Computed properties of Au6SnBi (Pmm2)

This crystal was built from Au6InBi (Pmm2) by replacing In by Ga, then replacing Ga by Sn.

How was it computed?
We optimised the atoms and lattice with plane-wave PBEsol in our DFT code, keeping the symmetry. For comparison we relaxed it with the machine-learned potential PET-MAD-S 1.6.

Computing times, on virtual CPUs of a shared AMD EPYC server
Method | k-points | One run
PBEsol (our DFT code) | 9×6×7 | 1.8 min on 1 CPU
MS0 (VASP) | 9×6×7 | not given
PET-MAD-S 1.6 | n/a | under 1 s on 1 CPU
One run is the wall time to compute the 8-atom cell from scratch, at fixed geometry with those k-points, plus any analysis of its bands, orbitals and charges, which differs between methods.

PBEsol: This metal's shear constants change too much with the k-mesh or smearing to give. The density of states is a broadened average over interpolated bands, and can be 20% or more from the value at the Fermi level itself.

What does the calculation predict?
Property | PBEsol | PET-MAD-S 1.6
Formation energy (eV/atom) | −0.025 | 0.035
Volume per atom (Å³) | 19.71 | 20.69
Bulk modulus (GPa) | 92 | n/a
Density of states at E_F (states/eV per atom) | 0.32 | n/a
Highest phonon at Γ (cm⁻¹) | 141 | 132

It has no band gap in PBEsol. Local-orbital PBEsol in the program SIESTA has no result, as it relaxes the parent to another structure. r2SCAN in our DFT code has no result, as it relaxes the parent to another structure.

What is known of its stability?
At 0 K, PBEsol finds no imaginary vibration at the zone centre, though PET-MAD-S 1.6 finds a vibration that is very soft or unstable.

Where are the atoms?
The crystal is orthorhombic (Pmm2). Its primitive cell in extended XYZ format, in Å:
8
Lattice="4.5568 0 0 0 5.8773 0 0 0 5.8863" pbc="T T T"
Sn 0 2.939 0.545
Au 0 0 5.769
Au 2.278 2.939 2.525
Au 0 1.469 3.31
Au 0 4.408 3.31
Au 2.278 1.519 5.081
Au 2.278 4.358 5.081
Bi 2.278 0 1.916